Relaxed structures: WMoSi4

One point defect at a time was put into WMoSi4: Si vacancy (next to 3 Mo, 5 Si and 2 W); Mo vacancy; Si-on-W antisite. The perfect cell has 36 atoms. Its lattice was held, and the atoms relaxed.

A neutral Si-on-W antisite in WMoSi4 (C2/m), 36-atom cell, relaxed in PBEsol (VASP):
{"group": "C2/m", "cell": {"a": 12.378, "b": 9.594, "c": 8.45, "beta": 106.96}, "sites": [["Mo", "4i", 0.2496, 0, 0.2509], ["Mo", "8j", 0.2492, 0.1661, 0.7503], ["Si", "2a", 0, 0, 0], ["Si", "4i", 0.0834, 0, 0.7503], ["Si", "4i", 0.0852, 0.5, 0.2508], ["Si", "4i", 0.1664, 0, 0.5017], ["Si", "4i", 0.168, 0.5, 0.0003], ["Si", "8j", 0.0835, 0.3335, 0.7493], ["Si", "8j", 0.0862, 0.1702, 0.2516], ["Si", "8j", 0.1664, 0.3325, 0.5001], ["Si", "8j", 0.1686, 0.1705, 0.0037], ["W", "2d", 0, 0.5, 0.5], ["W", "4g", 0, 0.3355, 0], ["W", "4h", 0, 0.1668, 0.5]]}
